Crystal record: AuSbPI (P3m1)

AuSbPI was modelled from AuSbAsCl (P3m1; itself made from ZnS by substitution) by replacing As by P, then replacing Cl by I.

We optimised the atoms and lattice with plane-wave PBE+D3(BJ) in VASP, keeping the symmetry.

Computing times, on virtual CPUs of a shared server
Method | k-points | One run
PBE+D3(BJ) (VASP) | 11×11×2 | 3.8 min on 1 CPU
SCAN (VASP) | 11×11×2 | 39 min on 1 CPU
One run is the wall time to compute the 8-atom cell from scratch, at fixed geometry with those k-points, plus any analysis of its bands, orbitals and charges, which differs between methods.

A machine-learned potential finds that this structure, once disturbed, distorts and gains at least 122 meV per atom. The density of states is a broadened average over interpolated bands, and can be 20% or more from the value at the Fermi level itself. The formation energy's elemental references include the I2 molecule and orthorhombic P.

Trigonal, P3m1 (No. 156), with a = 3.729 Å, c = 18.320 Å
I 1b (1/3, 2/3, 0.7004), 1b (1/3, 2/3, 0.1375)
P 1a (0, 0, 0.9288), 1c (2/3, 1/3, 0.4182)
Sb 1c (2/3, 1/3, 0.2748), 1b (1/3, 2/3, 0.4982)
Au 1a (0, 0, 0.8068), 1b (1/3, 2/3, 0.9853)

In PBE+D3(BJ) it is unstable against its elements.

Method | Formation energy (eV/atom) | Volume per atom (Å³) | Density of states at E_F (states/eV per atom)
PBE+D3(BJ) | 0.100 | 27.58 | 0.52

It has no band gap in PBE+D3(BJ).